Relaxed structures: TiIr

In TiIr, every Ir atom was replaced by Cu, Ru or Rh. Each began in the structure of TiIr, and the atoms and the lattice relaxed within its symmetry.

TiIr (Cmmm), relaxed in SOGGA (VASP):
{"group": "Cmmm", "cell": {"a": 5.875, "b": 6.796, "c": 2.897}, "sites": [["Ir", "4j", 0, 0.2729, 0.5], ["Ti", "4g", 0.2316, 0, 0]]}

TiIr (Cmmm), relaxed in optB88-vdW (VASP):
{"group": "Cmmm", "cell": {"a": 5.972, "b": 6.865, "c": 2.938}, "sites": [["Ir", "4j", 0, 0.2738, 0.5], ["Ti", "4g", 0.2312, 0, 0]]}

TiIr (Cmmm), relaxed in TPSS (VASP):
{"group": "Cmmm", "cell": {"a": 5.93, "b": 6.842, "c": 2.923}, "sites": [["Ir", "4j", 0, 0.2729, 0.5], ["Ti", "4g", 0.2316, 0, 0]]}

TiCu (Cmmm), unstable to distortion according to a learned potential, relaxed in PBEsol (our DFT code):
{"group": "Cmmm", "cell": {"a": 6.269, "b": 6.7, "c": 2.616}, "sites": [["Cu", "4h", 0.2036, 0.5, 0.5], ["Ti", "4i", 0, 0.2173, 0]]}

TiCu (Cmmm), unstable to distortion according to a learned potential, relaxed in SOGGA (VASP):
{"group": "Cmmm", "cell": {"a": 6.255, "b": 6.676, "c": 2.618}, "sites": [["Cu", "4h", 0.2035, 0.5, 0.5], ["Ti", "4i", 0, 0.2171, 0]]}

TiCu (Cmmm), unstable to distortion according to a learned potential, relaxed in optB88-vdW (VASP):
{"group": "Cmmm", "cell": {"a": 6.355, "b": 6.776, "c": 2.642}, "sites": [["Cu", "4h", 0.2049, 0.5, 0.5], ["Ti", "4i", 0, 0.2173, 0]]}

TiCu (Cmmm), unstable to distortion according to a learned potential, relaxed in TPSS (VASP):
{"group": "Cmmm", "cell": {"a": 6.301, "b": 6.703, "c": 2.645}, "sites": [["Cu", "4h", 0.2039, 0.5, 0.5], ["Ti", "4i", 0, 0.217, 0]]}

TiRu (P4/mmm), relaxed in r2SCAN (our DFT code):
{"group": "P4/mmm", "cell": {"a": 3.066, "c": 3.067}, "sites": [["Ru", "1d", 0.5, 0.5, 0.5], ["Ti", "1a", 0, 0, 0]]}

TiRu (started in P4/mmm), relaxed in PBEsol (our DFT code):
{"group": "Pm-3m", "cell": {"a": 3.046}, "sites": [["Ru", "1a", 0, 0, 0], ["Ti", "1b", 0.5, 0.5, 0.5]]}

TiRu (started in P4/mmm), relaxed in SOGGA (VASP):
{"group": "Pm-3m", "cell": {"a": 3.039}, "sites": [["Ru", "1a", 0, 0, 0], ["Ti", "1b", 0.5, 0.5, 0.5]]}

TiRu (started in P4/mmm), relaxed in optB88-vdW (VASP):
{"group": "Pm-3m", "cell": {"a": 3.076}, "sites": [["Ru", "1b", 0.5, 0.5, 0.5], ["Ti", "1a", 0, 0, 0]]}

TiRu (P4/mmm), relaxed in TPSS (VASP):
{"group": "P4/mmm", "cell": {"a": 3.062, "c": 3.064}, "sites": [["Ru", "1b", 0, 0, 0.5], ["Ti", "1c", 0.5, 0.5, 0]]}

TiRh (Cmmm), relaxed in r2SCAN (our DFT code):
{"group": "Cmmm", "cell": {"a": 5.958, "b": 6.747, "c": 2.928}, "sites": [["Rh", "4j", 0, 0.2748, 0.5], ["Ti", "4g", 0.2335, 0, 0]]}

TiRh (Cmmm), relaxed in PBEsol (our DFT code):
{"group": "Cmmm", "cell": {"a": 5.921, "b": 6.699, "c": 2.909}, "sites": [["Rh", "4j", 0, 0.2732, 0.5], ["Ti", "4g", 0.2337, 0, 0]]}

TiRh (Cmmm), relaxed in SOGGA (VASP):
{"group": "Cmmm", "cell": {"a": 5.897, "b": 6.689, "c": 2.903}, "sites": [["Rh", "4j", 0, 0.2728, 0.5], ["Ti", "4g", 0.2338, 0, 0]]}

TiRh (Cmmm), relaxed in optB88-vdW (VASP):
{"group": "Cmmm", "cell": {"a": 6.01, "b": 6.748, "c": 2.933}, "sites": [["Rh", "4j", 0, 0.274, 0.5], ["Ti", "4g", 0.2332, 0, 0]]}

TiRh (Cmmm), relaxed in TPSS (VASP):
{"group": "Cmmm", "cell": {"a": 5.955, "b": 6.73, "c": 2.926}, "sites": [["Rh", "4j", 0, 0.2726, 0.5], ["Ti", "4g", 0.2338, 0, 0]]}

TiCu (Pmmm), held on the lattice of TiIr, spin-polarized, relaxed in r2SCAN (our DFT code):
{"group": "Pmmm", "cell": {"a": 2.922, "b": 2.967, "c": 3.424}, "sites": [["Cu", "1d", 0.5, 0, 0.5], ["Ti", "1e", 0, 0.5, 0]]}

TiCu (Pmmm), held on the lattice of TiIr, spin-polarized, relaxed in PBEsol (our DFT code):
{"group": "Pmmm", "cell": {"a": 2.905, "b": 2.946, "c": 3.405}, "sites": [["Cu", "1d", 0.5, 0, 0.5], ["Ti", "1e", 0, 0.5, 0]]}

TiCu (Pmmm), held on the lattice of TiIr, spin-polarized, relaxed in SOGGA (VASP):
{"group": "Pmmm", "cell": {"a": 2.898, "b": 2.937, "c": 3.398}, "sites": [["Cu", "1d", 0.5, 0, 0.5], ["Ti", "1e", 0, 0.5, 0]]}

TiCu (Pmmm), held on the lattice of TiIr, spin-polarized, relaxed in optB88-vdW (VASP):
{"group": "Pmmm", "cell": {"a": 2.938, "b": 2.986, "c": 3.432}, "sites": [["Cu", "1d", 0.5, 0, 0.5], ["Ti", "1e", 0, 0.5, 0]]}

TiCu (Pmmm), held on the lattice of TiIr, spin-polarized, relaxed in TPSS (VASP):
{"group": "Pmmm", "cell": {"a": 2.923, "b": 2.965, "c": 3.421}, "sites": [["Cu", "1d", 0.5, 0, 0.5], ["Ti", "1e", 0, 0.5, 0]]}
